Relaxed structures: GaAs

A uniaxial stress strained GaAs along [111]. Positive strain is tensile. The atoms and the rest of the lattice relaxed, so that the only stress is the imposed one.

GaAs (F-43m), -1% uniaxial strain along [111], relaxed in PBEsol (VASP):
{"group": "R3m", "cell": {"a": 4.011, "c": 9.706}, "sites": [["As", "3a", 0, 0, 0.2506], ["Ga", "3a", 0, 0, 0.9994]]}

GaAs (F-43m), +1% uniaxial strain along [111], relaxed in PBEsol (VASP):
{"group": "R3m", "cell": {"a": 3.996, "c": 9.902}, "sites": [["As", "3a", 0, 0, 0.2495], ["Ga", "3a", 0, 0, 0.0005]]}

GaAs (F-43m), +2% uniaxial strain along [111], relaxed in PBEsol (VASP):
{"group": "R3m", "cell": {"a": 3.989, "c": 10.0}, "sites": [["As", "3a", 0, 0, 0.751], ["Ga", "3a", 0, 0, 0.999]]}

GaAs (F-43m), +2% uniaxial strain along [111], other dimensions held, relaxed in PBEsol (VASP):
{"group": "R3m", "cell": {"a": 4.002, "c": 10.0}, "sites": [["As", "3a", 0, 0, 0.7508], ["Ga", "3a", 0, 0, 0.9992]]}
